Crystal record: Nb2Cu3 (P4/nmm)

Nb2Cu3 was modelled from Ta2Cu3 (P4/nmm; itself made from Ti2Cu3 by substitution) by replacing Ta by Nb.

Method
We optimised the atoms and lattice with plane-wave PBEsol in VASP, keeping the symmetry. For comparison we relaxed it with the machine-learned potential PET-OMat-S.

Computing times, on virtual CPUs of a shared AMD EPYC server
Method | k-points | One run
PBEsol (VASP) | 11×11×2 | 2.3 min on 4 CPUs
MS-PBEl (VASP) | 11×11×2 | 7.1 min on 6 CPUs
PET-OMat-S | n/a | under 1 s on 1 CPU
One run is the wall time to compute the 10-atom cell from scratch, at fixed geometry with those k-points, plus any analysis of its bands, orbitals and charges, which differs between methods.

In a related crystal, the reflectance at 589 nm and refractive index at 589 nm still moved on a denser k-mesh. Optical values are for the mean permittivity over polarisations, from direct transitions, broadened by 0.1 eV or more, and lack excitons, local fields and phonons. They have a k-mesh of their own (16×16×4), which can leave them a few per cent off. Free electrons have Gaussian fillings of 0.2 eV here, and an assumed damping of 0.1 eV. In tests on known metals, the reflectance of orange or red light was typically 5 points off, but up to 30 in coloured ones such as copper and gold. In tests on known crystals, the index and extinction at 193 nm were typically 0.1 off, and at times 0.6. The density of states is a broadened average over interpolated bands, and can be 20% or more from the value at the Fermi level itself.

Properties
Formation energy (eV/atom): PBEsol gives 0.063, PET-OMat-S gives 0.066
Volume per atom (Å³): PBEsol gives 13.91, PET-OMat-S gives 14.48
Reflectance at 589 nm (%): PBEsol gives 57.3
Refractive index at 589 nm: PBEsol gives 2.78
Extinction coefficient at 193 nm: PBEsol gives 2.28
Bulk modulus (GPa): PET-OMat-S gives 150
Density of states at E_F (states/eV per atom): PBEsol gives 0.82

It has no band gap in PBEsol, and the states at the Fermi level are mainly Nb d and Cu d.

Stability
At 0 K, PET-OMat-S finds no imaginary vibration in a supercell of 40 atoms. In PBEsol it is unstable against its elements.

Structure
The crystal is tetragonal (P4/nmm). Its primitive cell in POSCAR format:
Nb2Cu3
1.0
2.7242 0 0
0 2.7242 0
0 0 18.7476
Cu Nb
6 4
Direct
0.5 0 0.0419
0.5 0 0.2491
0.5 0 0.6669
0 0.5 0.7509
0 0.5 0.9581
0 0.5 0.3331
0.5 0 0.4378
0.5 0 0.8542
0 0.5 0.5622
0 0.5 0.1458